Orthorhombic W3MoO12 from first principles

The starting structure is that of WO3 (P4/nmm), with 1/4 of the W replaced by Mo in one ordered arrangement.

The geometry is from PBEsol (VASP, 520 eV cutoff) under symmetry constraints. Single-point runs followed with the hybrid HSE06@PBE (GPAW). Values from the machine-learned potential PET-MAD-S 1.6 follow a separate relaxation.

Computing times, on virtual CPUs of a shared server
Method | k-points | One run
PBEsol (VASP) | 5×4×4 | not given
HSE06@PBE (GPAW) | 3×3×3 | 5.8 min on 6 CPUs
PET-MAD-S 1.6 | n/a | under 1 s on 1 CPU
One run is the wall time to compute the 16-atom cell from scratch, at fixed geometry with those k-points, plus any analysis of its bands, orbitals and charges, which differs between methods.

The HSE06@PBE k-mesh misses a band edge, which was reached by a step of 0.64 eV along the PBEsol bands. Spin-orbit coupling is left out of the properties listed below, though the crystal holds W. A review of the runs doubts the band gap from HSE06@PBE (GPAW), as the step to a band edge, which was taken from another method's bands, may not hold here.

Property | Method and value
Band gap (eV) | PBEsol gives 0.33, HSE06@PBE gives 1.89
Formation energy (eV/atom) | PBEsol gives −2.155
Volume per atom (Å³) | PBEsol gives 13.93, PET-MAD-S 1.6 gives 14.00

In PBEsol the gap is nearly direct; the valence edge is mainly O p; the conduction edge is mainly W d and Mo d. mBJ in the program VASP has no result, as it failed a test of convergence.

At 0 K, PET-MAD-S 1.6 finds it unstable, with imaginary vibration at the zone centre (down to 153i cm⁻¹).

The crystal is orthorhombic (Amm2). Its primitive cell in fractional coordinates:
a, b, c = 5.321, 6.617, 6.617 Å; α, β, γ = 106.98°, 90°, 90°
O 0 0.5077 0.0045
O 0.5 0.7446 0.7446
O 0.7498 0.8764 0.1267
O 0.2502 0.8764 0.1267
O 0.2507 0.6231 0.3743
O 0.7493 0.6231 0.3743
O 0 0.0045 0.5077
O 0.5 0.2459 0.2459
O 0.7493 0.3743 0.6231
O 0.2507 0.3743 0.6231
O 0.2502 0.1267 0.8764
O 0.7498 0.1267 0.8764
Mo 0.5 0.4661 0.4661
W 0 0.2822 0.7808
W 0.5 0.9675 0.9675
W 0 0.7808 0.2822